Crystal record: Hf3Ir (Pm-3n)

Hf3Ir was modelled from Nb3Ir (Pm-3n) by replacing Nb by Hf.

The geometry is from r2SCAN (VASP, 450 eV cutoff) under symmetry constraints. Values from PBEsol (VASP), the machine-learned potential MACE-MPA-0 and LAK (VASP) follow a separate relaxation.

Computing times, on virtual CPUs of a shared Intel Xeon server
Method | k-points | One run
r2SCAN (VASP) | 7×7×7 | 2.9 min on 1 CPU
PBEsol (VASP) | 7×7×7 | 66 s on 1 CPU
LAK (VASP) | 7×7×7 | 3.3 min on 1 CPU
MACE-MPA-0 | n/a | under 1 s on 1 CPU
One run is the wall time to compute the 8-atom cell from scratch, at fixed geometry with those k-points, plus any analysis of its bands, orbitals and charges, which differs between methods.

A machine-learned potential finds that this structure, once disturbed, distorts and gains at least 11 meV per atom. The density of states is a broadened average over interpolated bands, and can be 20% or more from the value at the Fermi level itself.

data_Hf3Ir
_symmetry_space_group_name_H-M 'Pm-3n'
_symmetry_Int_Tables_number 223
_cell_length_a 5.339
_cell_length_b 5.339
_cell_length_c 5.339
_cell_angle_alpha 90
_cell_angle_beta 90
_cell_angle_gamma 90
loop_
_atom_site_label
_atom_site_fract_x
_atom_site_fract_y
_atom_site_fract_z
Hf1 0 0.5 0.25
Ir1 0 0 0

Formation energy (eV/atom): r2SCAN gives −0.485, PBEsol gives −0.456, MACE-MPA-0 gives −0.414, LAK gives −0.455
Volume per atom (Å³): r2SCAN gives 19.03, PBEsol gives 18.61, MACE-MPA-0 gives 19.47, LAK gives 19.75
Density of states at E_F (states/eV per atom): r2SCAN gives 1.10, PBEsol gives 1.15, LAK gives 1.09
Highest phonon at Γ (cm⁻¹): PBEsol gives 215, MACE-MPA-0 gives 132

It has no band gap in r2SCAN, and the states at the Fermi level are mainly Hf d.

At 0 K, r2SCAN finds it unstable against strain.